Relaxed structures: Cs2PbSnI6

In Cs2PbSnI6, every I atom was replaced by Cl or Br. Each began in the structure of Cs2PbSnI6, and the atoms and the lattice relaxed within its symmetry.

Cs2PbSnCl6 (P4/mmm), unstable to distortion according to a learned potential, relaxed in PBE (ABINIT):
{"group": "P4/mmm", "cell": {"a": 5.681, "c": 11.383}, "sites": [["Cl", "2e", 0, 0.5, 0.5], ["Cl", "2f", 0, 0.5, 0], ["Cl", "2g", 0, 0, 0.2534], ["Cs", "2h", 0.5, 0.5, 0.2538], ["Pb", "1a", 0, 0, 0], ["Sn", "1b", 0, 0, 0.5]]}

Cs2PbSnBr6 (P4/mmm), unstable to distortion according to a learned potential, relaxed in PBE (ABINIT):
{"group": "P4/mmm", "cell": {"a": 5.962, "c": 11.918}, "sites": [["Br", "2e", 0, 0.5, 0.5], ["Br", "2f", 0, 0.5, 0], ["Br", "2g", 0, 0, 0.2532], ["Cs", "2h", 0.5, 0.5, 0.2537], ["Pb", "1a", 0, 0, 0], ["Sn", "1b", 0, 0, 0.5]]}

Cs2PbSnBr6 (P4/mmm), held on the lattice of Cs2PbSnI6, relaxed in PBE (ABINIT):
{"group": "P4/mmm", "cell": {"a": 6.358, "c": 12.711}, "sites": [["Br", "2e", 0, 0.5, 0.5], ["Br", "2f", 0, 0.5, 0], ["Br", "2g", 0, 0, 0.256], ["Cs", "2h", 0.5, 0.5, 0.2614], ["Pb", "1a", 0, 0, 0], ["Sn", "1b", 0, 0, 0.5]]}
